Relaxed structures: FeRh

The outermost plane of Fe on both faces of a (110) film of FeRh was replaced by Mg, Zr or In. The film has 10 atoms in its cell. They relaxed, at the in-plane lattice that an earlier step gave it.

A (110) film of FeRh, about 11 Å thick, spin-polarized, relaxed in PBE (VASP):
10
Lattice="3.0084 0 0 0 4.2545 0 0 0 21.5014" pbc="T T F"
Fe 0 2.127 6.46
Rh 1.504 0 6.605
Fe 0 0 8.609
Rh 1.504 2.127 8.621
Rh 1.504 0 10.751
Fe 0 2.127 10.751
Fe 0 0 12.892
Rh 1.504 2.127 12.88
Rh 1.504 0 14.896
Fe 0 2.127 15.042

A (110) film of FeRh, about 11 Å thick, with Mg for the outermost Fe, spin-polarized, relaxed in PBE (VASP):
10
Lattice="3.0084 0 0 0 4.2545 0 0 0 21.6012" pbc="T T F"
Mg 0 2.127 6.259
Rh 1.504 0 6.707
Fe 0 0 8.652
Rh 1.504 2.127 8.725
Rh 1.504 0 10.801
Fe 0 2.127 10.801
Fe 0 0 12.949
Rh 1.504 2.127 12.876
Rh 1.504 0 14.894
Mg 0 2.127 15.342

A (110) film of FeRh, about 11 Å thick, with Zr for the outermost Fe, spin-polarized, relaxed in PBE (VASP):
10
Lattice="3.0084 0 0 0 4.2545 0 0 0 21.6012" pbc="T T F"
Zr 0 2.127 6.199
Rh 1.504 0 6.606
Rh 1.504 2.127 8.634
Fe 0 0 8.703
Rh 1.504 0 10.801
Fe 0 2.127 10.801
Fe 0 0 12.898
Rh 1.504 2.127 12.967
Rh 1.504 0 14.995
Zr 0 2.127 15.403

A (110) film of FeRh, about 11 Å thick, with In for the outermost Fe, spin-polarized, relaxed in PBE (VASP):
10
Lattice="3.0084 0 0 0 4.2545 0 0 0 21.6012" pbc="T T F"
In 0 2.127 6.015
Rh 1.504 0 6.666
Fe 0 0 8.677
Rh 1.504 2.127 8.708
Rh 1.504 0 10.801
Fe 0 2.127 10.801
Fe 0 0 12.925
Rh 1.504 2.127 12.893
Rh 1.504 0 14.935
In 0 2.127 15.586
